Relaxed structures: Sc3PtNi2

In Sc3PtNi2, every Ni atom was replaced by Mn, Cu or Au. Each began in the structure of Sc3PtNi2, and the atoms and the lattice relaxed within its symmetry.

Sc3PtNi2 (P4/mmm), relaxed in PBEsol (our DFT code):
{"group": "P4/mmm", "cell": {"a": 3.166, "c": 9.543}, "sites": [["Ni", "2h", 0.5, 0.5, 0.1639], ["Pt", "1d", 0.5, 0.5, 0.5], ["Sc", "1a", 0, 0, 0], ["Sc", "2g", 0, 0, 0.3234]]}

Sc3PtNi2 (P4/mmm), relaxed in LDA (VASP):
{"group": "P4/mmm", "cell": {"a": 3.13, "c": 9.469}, "sites": [["Ni", "2h", 0.5, 0.5, 0.1633], ["Pt", "1d", 0.5, 0.5, 0.5], ["Sc", "1a", 0, 0, 0], ["Sc", "2g", 0, 0, 0.3222]]}

Sc3PtNi2 (P4/mmm), relaxed in OFR2 (VASP):
{"group": "P4/mmm", "cell": {"a": 3.177, "c": 9.57}, "sites": [["Ni", "2h", 0.5, 0.5, 0.1636], ["Pt", "1d", 0.5, 0.5, 0.5], ["Sc", "1a", 0, 0, 0], ["Sc", "2g", 0, 0, 0.3237]]}

Sc3PtNi2 (P4/mmm), relaxed in HSE06 (our DFT code):
{"group": "P4/mmm", "cell": {"a": 3.194, "c": 9.646}, "sites": [["Ni", "2h", 0.5, 0.5, 0.1645], ["Pt", "1d", 0.5, 0.5, 0.5], ["Sc", "1a", 0, 0, 0], ["Sc", "2g", 0, 0, 0.3241]]}

Sc3PtMn2 (P4/mmm), spin-polarized, unstable to distortion according to a learned potential, relaxed in PBEsol (our DFT code):
{"group": "P4/mmm", "cell": {"a": 3.247, "c": 9.238}, "sites": [["Mn", "2h", 0.5, 0.5, 0.1523], ["Pt", "1d", 0.5, 0.5, 0.5], ["Sc", "1a", 0, 0, 0], ["Sc", "2g", 0, 0, 0.3252]]}

Sc3PtMn2 (P4/mmm), spin-polarized, unstable to distortion according to a learned potential, relaxed in HSE06 (our DFT code):
{"group": "P4/mmm", "cell": {"a": 3.415, "c": 10.032}, "sites": [["Mn", "2h", 0.5, 0.5, 0.1737], ["Pt", "1d", 0.5, 0.5, 0.5], ["Sc", "1a", 0, 0, 0], ["Sc", "2g", 0, 0, 0.3467]]}

Sc3PtCu2 (P4/mmm), relaxed in PBEsol (our DFT code):
{"group": "P4/mmm", "cell": {"a": 3.248, "c": 9.566}, "sites": [["Cu", "2h", 0.5, 0.5, 0.1673], ["Pt", "1d", 0.5, 0.5, 0.5], ["Sc", "1a", 0, 0, 0], ["Sc", "2g", 0, 0, 0.3316]]}

Sc3PtCu2 (P4/mmm), relaxed in HSE06 (our DFT code):
{"group": "P4/mmm", "cell": {"a": 3.281, "c": 9.76}, "sites": [["Cu", "2h", 0.5, 0.5, 0.1723], ["Pt", "1d", 0.5, 0.5, 0.5], ["Sc", "1a", 0, 0, 0], ["Sc", "2g", 0, 0, 0.3326]]}

Sc3PtAu2 (P4/mmm), relaxed in PBEsol (our DFT code):
{"group": "P4/mmm", "cell": {"a": 3.333, "c": 9.926}, "sites": [["Au", "2h", 0.5, 0.5, 0.1715], ["Pt", "1d", 0.5, 0.5, 0.5], ["Sc", "1a", 0, 0, 0], ["Sc", "2g", 0, 0, 0.3422]]}

Sc3PtAu2 (P4/mmm), relaxed in LDA (VASP):
{"group": "P4/mmm", "cell": {"a": 3.309, "c": 9.803}, "sites": [["Au", "2h", 0.5, 0.5, 0.1717], ["Pt", "1d", 0.5, 0.5, 0.5], ["Sc", "1a", 0, 0, 0], ["Sc", "2g", 0, 0, 0.3419]]}

Sc3PtAu2 (P4/mmm), relaxed in OFR2 (VASP):
{"group": "P4/mmm", "cell": {"a": 3.342, "c": 9.941}, "sites": [["Au", "2h", 0.5, 0.5, 0.1713], ["Pt", "1d", 0.5, 0.5, 0.5], ["Sc", "1a", 0, 0, 0], ["Sc", "2g", 0, 0, 0.3419]]}

Sc3PtAu2 (P4/mmm), relaxed in HSE06 (our DFT code):
{"group": "P4/mmm", "cell": {"a": 3.363, "c": 10.035}, "sites": [["Au", "2h", 0.5, 0.5, 0.1749], ["Pt", "1d", 0.5, 0.5, 0.5], ["Sc", "1a", 0, 0, 0], ["Sc", "2g", 0, 0, 0.3435]]}

Sc3PtAu2 (P4/mmm), held on the lattice of Sc3PtNi2, relaxed in r2SCAN (our DFT code):
{"group": "P4/mmm", "cell": {"a": 3.193, "c": 9.604}, "sites": [["Au", "2h", 0.5, 0.5, 0.1716], ["Pt", "1d", 0.5, 0.5, 0.5], ["Sc", "1a", 0, 0, 0], ["Sc", "2g", 0, 0, 0.3406]]}

Sc3PtAu2 (P4/mmm), held on the lattice of Sc3PtNi2, relaxed in PBEsol (our DFT code):
{"group": "P4/mmm", "cell": {"a": 3.165, "c": 9.548}, "sites": [["Au", "2h", 0.5, 0.5, 0.1712], ["Pt", "1d", 0.5, 0.5, 0.5], ["Sc", "1a", 0, 0, 0], ["Sc", "2g", 0, 0, 0.3407]]}

Sc3PtAu2 (P4/mmm), held on the lattice of Sc3PtNi2, relaxed in HSE06 (our DFT code):
{"group": "P4/mmm", "cell": {"a": 3.194, "c": 9.644}, "sites": [["Au", "2h", 0.5, 0.5, 0.1748], ["Pt", "1d", 0.5, 0.5, 0.5], ["Sc", "1a", 0, 0, 0], ["Sc", "2g", 0, 0, 0.3417]]}
